Relaxed structures: SnGeO4

A uniaxial stress strained SnGeO4 along [001]. Positive strain is tensile. Indices refer to the conventional cell of the ordered crystal (Cmmm). On the tetragonal axes of the simpler crystal in which Ge and Sn aren't told apart, [001] is of the type <001>. The atoms and the rest of the lattice relaxed, so that the only stress is the imposed one.

SnGeO4 (Cmmm), +1% uniaxial strain along [001], relaxed in PBE (Quantum ESPRESSO):
{"group": "Cmmm", "cell": {"a": 6.497, "b": 6.626, "c": 3.114}, "sites": [["Ge", "2c", 0, 0.5, 0.5], ["O", "4h", 0.2072, 0, 0.5], ["O", "4i", 0, 0.3171, 0], ["Sn", "2a", 0, 0, 0]]}

SnGeO4 (Cmmm), +2% uniaxial strain along [001], relaxed in PBE (Quantum ESPRESSO):
{"group": "Cmmm", "cell": {"a": 6.468, "b": 6.609, "c": 3.145}, "sites": [["Ge", "2c", 0, 0.5, 0.5], ["O", "4h", 0.207, 0, 0.5], ["O", "4i", 0, 0.3169, 0], ["Sn", "2a", 0, 0, 0]]}

SnGeO4 (Cmmm), +3% uniaxial strain along [001], relaxed in PBE (Quantum ESPRESSO):
{"group": "Cmmm", "cell": {"a": 6.441, "b": 6.592, "c": 3.176}, "sites": [["Ge", "2c", 0, 0.5, 0.5], ["O", "4h", 0.2069, 0, 0.5], ["O", "4i", 0, 0.3168, 0], ["Sn", "2a", 0, 0, 0]]}

SnGeO4 (Cmmm), +3% uniaxial strain along [001], other dimensions held, relaxed in PBE (Quantum ESPRESSO):
{"group": "Cmmm", "cell": {"a": 6.526, "b": 6.643, "c": 3.176}, "sites": [["Ge", "2c", 0, 0.5, 0.5], ["O", "4h", 0.2065, 0, 0.5], ["O", "4i", 0, 0.3172, 0], ["Sn", "2a", 0, 0, 0]]}
